Computed properties of MgZrIn (P4/nmm)

This crystal was derived from MgZrAg (P4/nmm) by replacing Ag by Zn, then replacing Zn by In.

How was it computed?
Structure relaxed by r2SCAN in our DFT code. Relaxed separately: the hybrid HSE06 (our DFT code), PBEsol (our DFT code) and the machine-learned potential PET-MAD-S 1.6.

Computing times, on virtual CPUs of a shared AMD EPYC server
Method | k-points | One run
r2SCAN (our DFT code) | 12×12×3 | 35 s on 1 CPU
r2SCAN (VASP) | 12×12×3 | not given
PBEsol (our DFT code) | 12×12×3 | 20 s on 1 CPU
rSCAN (VASP) | 12×12×3 | not given
HSE06 (our DFT code) | 10×10×3 | 58 s on 4 CPUs
PET-MAD-S 1.6 | n/a | under 1 s on 1 CPU
One run is the wall time to compute the 6-atom cell from scratch, at fixed geometry with those k-points, plus any analysis of its bands, orbitals and charges, which differs between methods.

r2SCAN: This metal's shear constants change too much with the k-mesh or smearing to give. HSE06 tends to make a metal's bands too wide and its moments too large, so a GGA is often nearer to measurement. The density of states is a broadened average over interpolated bands, and can be 20% or more from the value at the Fermi level itself.

Where are the atoms?
The crystal is tetragonal (P4/nmm). Its primitive cell in POSCAR format:
MgZrIn
1.0
3.1144 0 0
0 3.1144 0
0 0 14.0003
Mg Zr In
2 2 2
Direct
0.5 0 0.0851
0 0.5 0.9149
0.5 0 0.4187
0 0.5 0.5813
0.5 0 0.7527
0 0.5 0.2473

What does the calculation predict?
Property | Method and value
Formation energy (eV/atom) | r2SCAN gives −0.173, HSE06 gives −0.156, PBEsol gives −0.155, PET-MAD-S 1.6 gives −0.192
Volume per atom (Å³) | r2SCAN gives 22.63, HSE06 gives 22.79, PBEsol gives 22.05, PET-MAD-S 1.6 gives 22.58
Bulk modulus (GPa) | r2SCAN gives 64, PBEsol gives 65, PET-MAD-S 1.6 gives 54
Density of states at E_F (states/eV per atom) | r2SCAN gives 0.62, HSE06 gives 0.51, PBEsol gives 0.65
Highest phonon at Γ (cm⁻¹) | HSE06 gives 215, PBEsol gives 218, PET-MAD-S 1.6 gives 227

It has no band gap in r2SCAN. It has none in HSE06 either.

What is known of its stability?
At 0 K, PET-MAD-S 1.6 finds no imaginary vibration in a supercell of 24 atoms.